Relaxed structures: WMoSe4

Biaxial strain was applied to WMoSe4 in the (0001) plane. Positive strain is tensile. The atoms and the rest of the lattice relaxed, so that the only stress is the imposed one.

WMoSe4 (P-3m1), +3% biaxial strain in the (0001) plane, relaxed in PBE+D3(BJ) (VASP):
{"group": "P-3m1", "cell": {"a": 3.378, "c": 25.224}, "sites": [["Mo", "2d", "1/3", "2/3", 0.8754], ["Se", "2d", "1/3", "2/3", 0.0596], ["Se", "2d", "1/3", "2/3", 0.1897], ["Se", "2d", "1/3", "2/3", 0.5599], ["Se", "2d", "1/3", "2/3", 0.6908], ["W", "2d", "1/3", "2/3", 0.3747]]}

WMoSe4 (P-3m1), +4.5% biaxial strain in the (0001) plane, relaxed in PBE+D3(BJ) (VASP):
{"group": "P-3m1", "cell": {"a": 3.427, "c": 25.087}, "sites": [["Mo", "2d", "1/3", "2/3", 0.8754], ["Se", "2d", "1/3", "2/3", 0.0598], ["Se", "2d", "1/3", "2/3", 0.1894], ["Se", "2d", "1/3", "2/3", 0.5602], ["Se", "2d", "1/3", "2/3", 0.6905], ["W", "2d", "1/3", "2/3", 0.3746]]}

WMoSe4 (P-3m1), +4.5% biaxial strain in the (0001) plane, other dimensions held, relaxed in PBE+D3(BJ) (VASP):
{"group": "P-3m1", "cell": {"a": 3.427, "c": 25.515}, "sites": [["Mo", "2d", "1/3", "2/3", 0.8754], ["Se", "2d", "1/3", "2/3", 0.0608], ["Se", "2d", "1/3", "2/3", 0.1884], ["Se", "2d", "1/3", "2/3", 0.5612], ["Se", "2d", "1/3", "2/3", 0.6896], ["W", "2d", "1/3", "2/3", 0.3746]]}
